Relaxed structures: Pb3SnTe4

In Pb3SnTe4, every Pb atom was replaced by Mg, Ge or Cd. Each began in the structure of Pb3SnTe4, and the atoms and the lattice relaxed within its symmetry.

Mg3SnTe4 (R-3m), relaxed in PBEsol:
{"group": "R-3m", "cell": {"a": 4.249, "c": 41.759}, "sites": [["Mg", "3a", 0, 0, 0], ["Mg", "6c", 0, 0, 0.2527], ["Sn", "3b", 0, 0, 0.5], ["Te", "6c", 0, 0, 0.1202], ["Te", "6c", 0, 0, 0.3738]]}

Cd3SnTe4 (R-3m), unstable to distortion according to a learned potential, relaxed in r2SCAN:
{"group": "R-3m", "cell": {"a": 4.345, "c": 42.525}, "sites": [["Cd", "3a", 0, 0, 0], ["Cd", "6c", 0, 0, 0.2526], ["Sn", "3b", 0, 0, 0.5], ["Te", "6c", 0, 0, 0.1226], ["Te", "6c", 0, 0, 0.3747]]}

Cd3SnTe4 (R-3m), unstable to distortion according to a learned potential, relaxed in PBEsol:
{"group": "R-3m", "cell": {"a": 4.288, "c": 41.938}, "sites": [["Cd", "3a", 0, 0, 0], ["Cd", "6c", 0, 0, 0.2527], ["Sn", "3b", 0, 0, 0.5], ["Te", "6c", 0, 0, 0.1224], ["Te", "6c", 0, 0, 0.3747]]}

Cd3SnTe4 (R-3m), held on the lattice of Pb3SnTe4, relaxed in r2SCAN:
{"group": "R-3m", "cell": {"a": 4.591, "c": 45.03}, "sites": [["Cd", "3a", 0, 0, 0], ["Cd", "6c", 0, 0, 0.2526], ["Sn", "3b", 0, 0, 0.5], ["Te", "6c", 0, 0, 0.1228], ["Te", "6c", 0, 0, 0.3749]]}

Cd3SnTe4 (R-3m), held on the lattice of Pb3SnTe4, relaxed in PBEsol:
{"group": "R-3m", "cell": {"a": 4.527, "c": 44.412}, "sites": [["Cd", "3a", 0, 0, 0], ["Cd", "6c", 0, 0, 0.2529], ["Sn", "3b", 0, 0, 0.5], ["Te", "6c", 0, 0, 0.1229], ["Te", "6c", 0, 0, 0.3752]]}
